Relaxed structures: MgPd3Au3

Films of MgPd3Au3 were cut with (0001), (10-10) or (10-11) faces. Each has the bulk's composition, and bare surfaces. Indices refer to the conventional cell of the ordered crystal (P63/m). The in-plane lattice was held at the bulk's, and all atoms relaxed.

MgPd3Au3 (P63/m), relaxed in r2SCAN+D3(BJ)-ATM:
{"group": "P6_3/m", "cell": {"a": 7.446, "c": 4.7}, "sites": [["Au", "6h", 0.0474, 0.801, 0.25], ["Mg", "2c", "1/3", "2/3", 0.25], ["Pd", "6h", 0.093, 0.6196, 0.75]]}

The (0001) surface of MgPd3Au3 (P63/m), 9.3 Å film, relaxed in r2SCAN:
28
Lattice="7.4683 0 0 -3.7341 6.4677 0 0 0 20.0078" pbc="T T F"
Au 1.647 0.297 6.434
Au 6.388 1.278 6.434
Au 3.168 4.893 6.434
Pd 1.058 3.078 6.54
Pd -1.598 4.013 6.54
Pd 0.54 5.845 6.54
Mg 3.734 2.156 6.589
Pd 3.177 0.592 8.826
Au 0.577 1.589 8.828
Pd 5.367 2.455 8.826
Pd 2.659 3.42 8.826
Mg 0 4.312 8.847
Au -2.647 5.174 8.828
Au 2.07 6.173 8.828
Au 1.664 0.295 11.179
Au 6.381 1.294 11.179
Mg 3.734 2.156 11.161
Pd 1.075 3.047 11.182
Pd -1.633 4.013 11.182
Au 3.158 4.879 11.179
Pd 0.557 5.875 11.182
Mg 0 4.312 13.419
Pd 3.194 0.622 13.468
Pd 5.332 2.455 13.468
Pd 2.676 3.39 13.468
Au 0.566 1.575 13.574
Au -2.654 5.19 13.574
Au 2.087 6.171 13.574

The (0001) surface of MgPd3Au3 (P63/m), 9.3 Å film, relaxed in PBEsol:
28
Lattice="7.412 0 0 -3.706 6.419 0 0 0 20.0078" pbc="T T F"
Au 1.623 0.286 6.477
Au 6.353 1.263 6.477
Au 3.142 4.87 6.477
Mg 3.706 2.14 6.585
Pd 1.046 3.06 6.568
Pd -1.579 3.983 6.568
Pd 0.533 5.795 6.568
Pd 3.159 0.589 8.832
Au 0.577 1.566 8.841
Pd 5.323 2.442 8.832
Pd 2.636 3.389 8.832
Au -2.638 5.136 8.841
Au 2.061 6.135 8.841
Mg 0 4.279 8.865
Mg 3.706 2.14 11.143
Au 1.645 0.284 11.167
Au 6.344 1.283 11.167
Pd 1.07 3.03 11.176
Pd -1.617 3.977 11.176
Au 3.129 4.853 11.167
Pd 0.547 5.83 11.176
Pd 3.173 0.624 13.44
Pd 5.285 2.436 13.44
Pd 2.66 3.359 13.44
Mg 0 4.279 13.423
Au 0.564 1.549 13.531
Au -2.647 5.156 13.531
Au 2.083 6.133 13.531

The (0001) surface of MgPd3Au3 (P63/m), 9.3 Å film, relaxed in r2SCAN+D3(BJ)-ATM:
28
Lattice="7.4459 0 0 -3.723 6.4483 0 0 0 20.0078" pbc="T T F"
Au 1.641 0.298 6.441
Au 6.367 1.273 6.441
Au 3.16 4.878 6.441
Pd 1.055 3.069 6.548
Pd -1.592 4 6.548
Pd 0.537 5.828 6.548
Mg 3.723 2.149 6.596
Pd 3.169 0.592 8.831
Au 0.573 1.584 8.832
Pd 5.349 2.448 8.831
Pd 2.651 3.408 8.831
Au -2.638 5.161 8.832
Au 2.065 6.152 8.832
Mg 0 4.299 8.852
Au 1.658 0.296 11.176
Au 6.361 1.288 11.176
Mg 3.723 2.149 11.156
Pd 1.072 3.04 11.177
Pd -1.626 4 11.177
Au 3.15 4.865 11.176
Pd 0.554 5.857 11.177
Mg 0 4.299 13.412
Pd 3.186 0.621 13.46
Pd 5.315 2.449 13.46
Pd 2.667 3.379 13.46
Au 0.563 1.57 13.567
Au -2.644 5.176 13.567
Au 2.082 6.151 13.567

The (10-10) surface of MgPd3Au3 (P63/m), 12.8 Å film, relaxed in r2SCAN:
28
Lattice="4.715 0 0 0 7.4683 0 0 0 25.2521" pbc="T T F"
Au 3.536 5.694 6.65
Pd 1.179 4.274 6.889
Au 3.536 1.038 7.498
Au 1.179 6.929 7.607
Mg 3.536 3.648 8.342
Pd 1.179 2.054 8.564
Pd 3.536 6.409 9.283
Pd 1.179 4.798 9.555
Pd 3.536 1.622 10.192
Mg 1.179 7.457 10.425
Au 3.536 4.302 11.05
Au 1.179 2.632 11.313
Pd 3.536 6.921 12.057
Au 1.179 5.394 12.301
Au 3.536 2.075 12.951
Pd 1.179 0.547 13.195
Au 3.536 4.836 13.939
Au 1.179 3.166 14.202
Mg 3.536 0.011 14.827
Pd 1.179 5.846 15.06
Pd 3.536 2.67 15.697
Pd 1.179 1.059 15.969
Pd 3.536 5.414 16.688
Mg 1.179 3.821 16.911
Au 3.536 0.539 17.645
Au 1.179 6.431 17.754
Pd 3.536 3.194 18.363
Au 1.179 1.774 18.602

The (10-10) surface of MgPd3Au3 (P63/m), 12.8 Å film, relaxed in PBEsol:
28
Lattice="4.6705 0 0 0 7.412 0 0 0 25.2521" pbc="T T F"
Au 3.503 5.679 6.681
Pd 1.168 4.249 6.929
Au 3.503 1.013 7.541
Au 1.168 6.877 7.651
Mg 3.503 3.628 8.364
Pd 1.168 2.052 8.593
Pd 3.503 6.348 9.308
Pd 1.168 4.76 9.579
Pd 3.503 1.609 10.205
Mg 1.168 7.402 10.444
Au 3.503 4.271 11.075
Au 1.168 2.621 11.328
Pd 3.503 6.873 12.06
Au 1.168 5.343 12.314
Au 3.503 2.069 12.938
Pd 1.168 0.539 13.193
Au 3.503 4.791 13.925
Au 1.168 3.141 14.177
Mg 3.503 0.01 14.808
Pd 1.168 5.803 15.047
Pd 3.503 2.652 15.673
Pd 1.168 1.064 15.944
Pd 3.503 5.36 16.659
Mg 1.168 3.784 16.888
Au 3.503 0.535 17.601
Au 1.168 6.399 17.711
Pd 3.503 3.163 18.323
Au 1.168 1.733 18.571

The (10-10) surface of MgPd3Au3 (P63/m), 12.8 Å film, relaxed in r2SCAN+D3(BJ)-ATM:
28
Lattice="4.6996 0 0 0 7.4459 0 0 0 25.2521" pbc="T T F"
Au 3.525 5.677 6.662
Pd 1.175 4.25 6.901
Au 3.525 1.04 7.504
Au 1.175 6.907 7.621
Mg 3.525 3.639 8.356
Pd 1.175 2.048 8.58
Pd 3.525 6.391 9.291
Pd 1.175 4.783 9.562
Pd 3.525 1.615 10.198
Mg 1.175 7.433 10.43
Au 3.525 4.288 11.055
Au 1.175 2.622 11.321
Pd 3.525 6.903 12.057
Au 1.175 5.376 12.299
Au 3.525 2.07 12.953
Pd 1.175 0.543 13.195
Au 3.525 4.824 13.932
Au 1.175 3.158 14.197
Mg 3.525 0.013 14.822
Pd 1.175 5.831 15.054
Pd 3.525 2.663 15.69
Pd 1.175 1.055 15.961
Pd 3.525 5.398 16.672
Mg 1.175 3.807 16.896
Au 3.525 0.539 17.631
Au 1.175 6.406 17.748
Pd 3.525 3.196 18.352
Au 1.175 1.769 18.59

The (10-11) surface of MgPd3Au3 (P63/m), 7.6 Å film, relaxed in r2SCAN:
28
Lattice="7.4683 0 0 -3.7341 8.0039 0 0 0 20.1684" pbc="T T F"
Au -1.144 3.134 6.642
Mg 0.02 7.106 6.899
Au 1.607 2.307 7.095
Pd 2.77 6.238 7.364
Pd 4.22 1.609 7.631
Pd -2.078 5.495 7.717
Au 6.85 0.788 8.039
Au 0.61 4.745 8.076
Pd 2.038 0.092 8.64
Pd 3.206 3.923 8.759
Pd 1.07 7.344 9.269
Au 5.805 3.233 9.384
Mg 3.747 6.628 9.811
Au 1.07 2.404 9.905
Au -1.07 5.91 10.263
Mg 3.721 1.686 10.358
Au 1.663 5.081 10.785
Pd 6.398 0.97 10.9
Pd 4.263 4.391 11.41
Pd 1.696 0.218 11.529
Au -0.61 3.569 12.092
Au 0.618 7.526 12.13
Pd 2.078 2.819 12.452
Pd 3.248 6.705 12.538
Pd 4.698 2.076 12.804
Au -1.607 6.007 13.073
Mg -0.02 1.208 13.269
Au 1.144 5.18 13.526

The (10-11) surface of MgPd3Au3 (P63/m), 7.6 Å film, relaxed in PBEsol:
28
Lattice="7.412 0 0 -3.706 7.9383 0 0 0 20.1684" pbc="T T F"
Au -1.122 3.11 6.669
Mg 0.021 7.046 6.88
Au 1.589 2.294 7.13
Pd 2.743 6.186 7.381
Pd 4.191 1.609 7.651
Pd -2.079 5.443 7.74
Au 6.799 0.789 8.063
Au 0.599 4.707 8.12
Pd 2.031 0.087 8.649
Pd 3.185 3.898 8.762
Pd 1.061 7.29 9.265
Au 5.768 3.211 9.384
Mg 3.724 6.573 9.816
Au 1.049 2.386 9.902
Au -1.049 5.86 10.267
Mg 3.688 1.673 10.353
Au 1.644 5.035 10.785
Pd 6.351 0.956 10.903
Pd 4.227 4.348 11.407
Pd 1.675 0.22 11.519
Au -0.599 3.539 12.049
Au 0.613 7.457 12.106
Pd 2.079 2.803 12.428
Pd 3.221 6.637 12.518
Pd 4.669 2.06 12.787
Au -1.589 5.952 13.039
Mg -0.021 1.2 13.289
Au 1.122 5.136 13.5

The (10-11) surface of MgPd3Au3 (P63/m), 7.6 Å film, relaxed in r2SCAN+D3(BJ)-ATM:
28
Lattice="7.4459 0 0 -3.723 7.9792 0 0 0 20.1684" pbc="T T F"
Au -1.144 3.125 6.642
Mg 0.017 7.084 6.901
Au 1.603 2.302 7.096
Pd 2.754 6.218 7.363
Pd 4.207 1.604 7.637
Pd -2.079 5.481 7.72
Au 6.832 0.786 8.046
Au 0.602 4.729 8.088
Pd 2.033 0.092 8.647
Pd 3.197 3.913 8.764
Pd 1.065 7.323 9.272
Au 5.79 3.222 9.382
Mg 3.734 6.606 9.809
Au 1.069 2.399 9.904
Au -1.069 5.889 10.264
Mg 3.712 1.682 10.36
Au 1.656 5.066 10.786
Pd 6.381 0.965 10.896
Pd 4.249 4.375 11.404
Pd 1.69 0.217 11.521
Au -0.602 3.559 12.08
Au 0.614 7.502 12.123
Pd 2.079 2.807 12.449
Pd 3.239 6.684 12.531
Pd 4.692 2.07 12.805
Au -1.603 5.987 13.073
Mg -0.017 1.204 13.267
Au 1.144 5.163 13.526
